Relaxed structures: In3Al5P8

In In3Al5P8, one P atom in 24 (site 1 of 8) was replaced by Si, S or Sb. All runs used one cell of 48 atoms, in which the atoms and the lattice relaxed.

In3Al5P8 (R3m), relaxed in HSE12:
{"group": "R3m", "cell": {"a": 3.975, "c": 78.044}, "sites": [["Al", "3a", 0, 0, 0.1256], ["Al", "3a", 0, 0, 0.25], ["Al", "3a", 0, 0, 0.3745], ["Al", "3a", 0, 0, 0.6232], ["Al", "3a", 0, 0, 0.8768], ["In", "3a", 0, 0, 0.501], ["In", "3a", 0, 0, 0.7498], ["In", "3a", 0, 0, 0.9986], ["P", "3a", 0, 0, 0.0955], ["P", "3a", 0, 0, 0.2196], ["P", "3a", 0, 0, 0.3443], ["P", "3a", 0, 0, 0.4683], ["P", "3a", 0, 0, 0.5929], ["P", "3a", 0, 0, 0.7172], ["P", "3a", 0, 0, 0.8467], ["P", "3a", 0, 0, 0.966]]}

Si substituting for P (site 1 of 8) in In3Al5P8 (R3m), 1 in 24, relaxed in r2SCAN:
48
Lattice="0 -6.8887 0.0001 -5.9659 -3.4444 0 0 2.2966 -26.2367" pbc="T T T"
P -1.989 -5.74 -25.372
P -3.977 -2.296 -25.372
Si 0 -2.296 -25.302
Al -1.989 -5.741 -22.979
Al -3.977 -2.296 -22.979
Al 0 -2.296 -22.897
P -3.962 -6.898 -22.213
P -2.004 -3.453 -22.214
P 0 0.018 -22.214
In -3.964 -6.896 -19.658
In -2.002 -3.452 -19.658
In 0 0.015 -19.658
P -3.987 -4.598 -18.68
P 0 -4.581 -18.68
P -1.979 -1.154 -18.68
Al -3.98 -4.594 -16.325
Al 0 -4.59 -16.325
Al -1.986 -1.149 -16.325
P -1.989 -5.74 -15.595
P -3.977 -2.296 -15.595
P 0 -2.296 -15.587
In -1.988 -5.74 -13.04
In -3.977 -2.296 -13.04
In 0 -2.296 -13.034
P -3.976 -6.889 -12.061
P -1.99 -3.445 -12.061
P 0 0.001 -12.061
Al -3.976 -6.888 -9.707
Al -1.99 -3.444 -9.707
Al 0 0 -9.707
P -3.978 -4.592 -8.962
P 0 -4.592 -8.967
P -1.988 -1.148 -8.962
Al -3.977 -4.592 -6.588
Al 0 -4.592 -6.594
Al -1.989 -1.148 -6.588
P -1.986 -5.739 -5.84
P -3.98 -2.294 -5.84
P 0 -2.299 -5.84
Al -1.983 -5.737 -3.465
Al -3.983 -2.293 -3.465
Al 0 -2.302 -3.465
P -3.966 -6.882 -2.726
P -2 -3.438 -2.726
P 0 -0.012 -2.726
In -3.997 -6.9 -0.173
In 0 -6.866 -0.173
In -1.969 -3.456 -0.173

Si substituting for P (site 1 of 8) in In3Al5P8 (R3m), 1 in 24, relaxed in PBEsol:
48
Lattice="0 -6.8705 0.0001 -5.9502 -3.4352 0.0001 0 2.2906 -26.1463" pbc="T T T"
P -1.983 -5.725 -25.289
P -3.967 -2.29 -25.289
Si 0 -2.29 -25.21
Al -1.983 -5.725 -22.9
Al -3.967 -2.29 -22.9
Al 0 -2.29 -22.808
P -3.95 -6.88 -22.134
P -2 -3.445 -22.134
P 0 0.019 -22.134
In -3.952 -6.879 -19.591
In -1.998 -3.444 -19.591
In 0 0.017 -19.592
P -3.978 -4.587 -18.619
P 0 -4.567 -18.619
P -1.972 -1.152 -18.619
Al -3.969 -4.582 -16.267
Al 0 -4.577 -16.267
Al -1.981 -1.146 -16.267
P -1.983 -5.725 -15.542
P -3.967 -2.29 -15.542
P 0 -2.29 -15.532
In -1.983 -5.725 -12.998
In -3.967 -2.29 -12.998
In 0 -2.29 -12.991
P -3.965 -6.871 -12.026
P -1.985 -3.435 -12.026
P 0 0.001 -12.026
Al -3.965 -6.87 -9.674
Al -1.985 -3.435 -9.675
Al 0 0 -9.675
P -3.967 -4.58 -8.934
P 0 -4.579 -8.94
P -1.983 -1.145 -8.934
Al -3.967 -4.58 -6.562
Al 0 -4.58 -6.571
Al -1.983 -1.145 -6.563
P -1.981 -5.723 -5.82
P -3.97 -2.288 -5.82
P 0 -2.293 -5.82
Al -1.977 -5.721 -3.448
Al -3.973 -2.286 -3.448
Al 0 -2.297 -3.448
P -3.955 -6.864 -2.712
P -1.995 -3.428 -2.712
P 0 -0.013 -2.712
In -3.987 -6.882 -0.172
In 0 -6.847 -0.172
In -1.963 -3.447 -0.172

S substituting for P (site 1 of 8) in In3Al5P8 (R3m), 1 in 24, relaxed in r2SCAN:
48
Lattice="0 -6.8949 0.0054 -5.9705 -3.4475 0.0027 0 2.3187 -26.0824" pbc="T T T"
P -1.997 -5.727 -25.185
P -3.974 -2.28 -25.187
S 0 -2.289 -25.187
Al -1.991 -5.73 -22.82
Al -3.98 -2.283 -22.823
Al 0 -2.29 -22.815
P -3.984 -6.878 -22.132
P -1.986 -3.43 -22.135
P 0 0.006 -22.144
In -3.985 -6.88 -19.555
In -1.985 -3.433 -19.558
In 0 0.003 -19.565
P -3.977 -4.583 -18.595
P 0 -4.591 -18.598
P -1.993 -1.135 -18.598
Al -3.98 -4.586 -16.232
Al 0 -4.589 -16.233
Al -1.99 -1.139 -16.235
P -1.99 -5.736 -15.511
P -3.98 -2.288 -15.513
P 0 -2.289 -15.516
In -3.98 -2.287 -12.953
In 0 -2.288 -12.954
In -1.99 -5.735 -12.95
P -3.98 -6.884 -11.978
P -1.99 -3.436 -11.981
P 0 0.011 -11.984
Al -3.981 -6.886 -9.623
Al -1.99 -3.439 -9.626
Al 0 0.009 -9.628
P -3.98 -4.588 -8.89
P 0 -4.588 -8.888
P -1.99 -1.141 -8.893
Al -3.981 -4.587 -6.523
Al 0 -4.588 -6.518
Al -1.99 -1.14 -6.525
P -1.991 -5.737 -5.78
P -3.979 -2.29 -5.783
P 0 -2.287 -5.781
Al -1.995 -5.738 -3.427
Al -3.975 -2.29 -3.43
Al 0 -2.281 -3.427
P -3.99 -6.89 -2.689
P -1.981 -3.442 -2.692
P 0 0.025 -2.689
In -3.927 -6.863 -0.165
In -2.044 -3.415 -0.168
In 0 -0.081 -0.164

S substituting for P (site 1 of 8) in In3Al5P8 (R3m), 1 in 24, relaxed in PBEsol:
48
Lattice="0 -6.877 0.0049 -5.9579 -3.4385 0.0024 0 2.3108 -25.9746" pbc="T T T"
P -1.989 -5.714 -25.078
P -3.968 -2.276 -25.081
S 0 -2.281 -25.092
Al -1.986 -5.716 -22.717
Al -3.972 -2.278 -22.72
Al 0 -2.283 -22.721
P -3.977 -6.86 -22.04
P -1.981 -3.421 -22.043
P 0 0.006 -22.049
In -3.978 -6.864 -19.477
In -1.98 -3.425 -19.479
In 0 0 -19.485
P -3.968 -4.572 -18.524
P 0 -4.581 -18.526
P -1.99 -1.133 -18.527
Al -3.971 -4.576 -16.164
Al 0 -4.579 -16.164
Al -1.987 -1.138 -16.166
P 0 -2.285 -15.454
P -1.986 -5.722 -15.447
P -3.972 -2.284 -15.45
In -1.986 -5.722 -12.899
In -3.972 -2.283 -12.902
In 0 -2.283 -12.904
P -3.972 -6.867 -11.936
P -1.985 -3.428 -11.938
P 0 0.01 -11.941
Al -3.973 -6.87 -9.583
Al -1.985 -3.432 -9.586
Al 0 0.007 -9.587
P -3.972 -4.578 -8.858
P 0 -4.578 -8.855
P -1.986 -1.139 -8.861
Al -3.972 -4.576 -6.494
Al 0 -4.577 -6.488
Al -1.986 -1.138 -6.496
P -1.988 -5.723 -5.759
P -3.97 -2.284 -5.761
P 0 -2.281 -5.76
Al -1.993 -5.725 -3.409
Al -3.965 -2.286 -3.411
Al 0 -2.274 -3.409
P -3.983 -6.873 -2.674
P -1.975 -3.434 -2.677
P 0 0.025 -2.675
In -3.917 -6.846 -0.161
In -2.041 -3.408 -0.164
In 0 -0.076 -0.162

Sb substituting for P (site 1 of 8) in In3Al5P8 (R3m), 1 in 24, relaxed in r2SCAN:
48
Lattice="0 -6.9271 0 -5.9991 -3.4636 0 0 2.3092 -26.2325" pbc="T T T"
Sb 0 -2.309 -25.376
P -2 -5.772 -25.345
P -3.999 -2.309 -25.345
Al -2 -5.772 -22.966
Al -3.999 -2.309 -22.966
Al 0 -2.309 -22.788
P -3.979 -6.939 -22.185
P -2.02 -3.475 -22.185
P 0 0.024 -22.185
In -3.981 -6.937 -19.626
In -2.018 -3.474 -19.626
In 0 0.021 -19.626
P -4.012 -4.625 -18.663
P 0 -4.603 -18.663
P -1.987 -1.162 -18.663
Al -4.002 -4.619 -16.306
Al 0 -4.615 -16.307
Al -1.997 -1.156 -16.306
P -2 -5.772 -15.587
P -4 -2.309 -15.587
P 0 -2.309 -15.577
In -1.999 -5.772 -13.028
In -4 -2.309 -13.029
In 0 -2.31 -13.022
P -3.997 -6.927 -12.064
P -2.002 -3.464 -12.064
P 0 0.001 -12.064
Al -3.998 -6.927 -9.709
Al -2.001 -3.463 -9.709
Al 0 -0.001 -9.709
P -4 -4.618 -8.971
P 0 -4.618 -8.982
P -1.999 -1.155 -8.971
Al -3.999 -4.618 -6.595
Al 0 -4.618 -6.61
Al -2 -1.155 -6.595
P -1.993 -5.769 -5.859
P -4.006 -2.305 -5.859
P 0 -2.317 -5.859
Al -1.995 -5.77 -3.483
Al -4.004 -2.307 -3.484
Al 0 -2.314 -3.483
P -3.981 -6.916 -2.755
P -2.018 -3.453 -2.755
P 0 -0.021 -2.755
In -3.855 -6.844 -0.205
In -2.144 -3.38 -0.205
In 0 -0.167 -0.205

Sb substituting for P (site 1 of 8) in In3Al5P8 (R3m), 1 in 24, relaxed in PBEsol:
48
Lattice="0 -6.9094 0.0001 -5.9838 -3.4547 0 0 2.3034 -26.1339" pbc="T T T"
P -1.995 -5.758 -25.252
P -3.989 -2.303 -25.252
Sb 0 -2.303 -25.278
Al -1.995 -5.758 -22.877
Al -3.989 -2.303 -22.877
Al 0 -2.303 -22.694
P -3.967 -6.922 -22.1
P -2.016 -3.467 -22.1
P 0 0.025 -22.1
In -3.97 -6.92 -19.553
In -2.014 -3.466 -19.553
In 0 0.023 -19.553
P -4.004 -4.614 -18.596
P 0 -4.589 -18.597
P -1.98 -1.16 -18.596
Al -3.992 -4.608 -16.242
Al 0 -4.602 -16.243
Al -1.992 -1.153 -16.242
P -1.994 -5.757 -15.529
P -3.989 -2.303 -15.529
P 0 -2.303 -15.518
In -1.994 -5.757 -12.983
In -3.99 -2.303 -12.983
In 0 -2.304 -12.974
P -3.987 -6.91 -12.025
P -1.997 -3.455 -12.025
P 0 0.001 -12.025
Al -3.987 -6.909 -9.672
Al -1.997 -3.454 -9.672
Al 0 -0.001 -9.673
P 0 -4.606 -8.953
P -3.99 -4.606 -8.94
P -1.994 -1.152 -8.94
Al -3.989 -4.607 -6.567
Al 0 -4.606 -6.585
Al -1.994 -1.152 -6.567
P -1.988 -5.754 -5.837
P -3.996 -2.299 -5.837
P 0 -2.311 -5.837
Al -1.989 -5.755 -3.465
Al -3.994 -2.3 -3.465
Al 0 -2.309 -3.465
P -3.971 -6.899 -2.741
P -2.013 -3.444 -2.741
P 0 -0.021 -2.741
In -3.844 -6.826 -0.205
In -2.14 -3.371 -0.205
In 0 -0.168 -0.205

Sb substituting for P (site 1 of 8) in In3Al5P8 (R3m), 1 in 24, relaxed in HSE12:
48
Lattice="0 -6.9136 0.0001 -5.9873 -3.4568 0 0 2.3048 -26.1598" pbc="T T T"
P -1.996 -5.761 -25.28
P -3.992 -2.304 -25.28
Sb 0 -2.304 -25.306
Al -1.996 -5.761 -22.902
Al -3.992 -2.304 -22.902
Al 0 -2.304 -22.726
P -3.971 -6.925 -22.121
P -2.016 -3.468 -22.121
P 0 0.024 -22.121
In -3.974 -6.923 -19.57
In -2.013 -3.467 -19.57
In 0 0.02 -19.57
P -4.004 -4.616 -18.616
P 0 -4.595 -18.616
P -1.983 -1.159 -18.616
Al -3.994 -4.61 -16.262
Al 0 -4.606 -16.263
Al -1.993 -1.154 -16.262
P -1.996 -5.761 -15.541
P -3.992 -2.304 -15.541
P 0 -2.305 -15.532
In -1.995 -5.761 -12.991
In -3.992 -2.304 -12.991
In 0 -2.305 -12.985
P -3.99 -6.914 -12.036
P -1.998 -3.457 -12.036
P 0 0.001 -12.036
Al -3.99 -6.913 -9.683
Al -1.998 -3.456 -9.683
Al 0 -0.001 -9.683
P 0 -4.609 -8.958
P -3.992 -4.609 -8.947
P -1.995 -1.152 -8.947
Al -3.992 -4.609 -6.576
Al 0 -4.609 -6.591
Al -1.996 -1.152 -6.576
P -1.989 -5.758 -5.842
P -3.998 -2.301 -5.842
P 0 -2.312 -5.842
Al -1.991 -5.759 -3.472
Al -3.996 -2.302 -3.472
Al 0 -2.31 -3.472
P -3.973 -6.903 -2.742
P -2.014 -3.446 -2.743
P 0 -0.021 -2.743
In -3.849 -6.831 -0.201
In -2.138 -3.375 -0.202
In 0 -0.165 -0.202
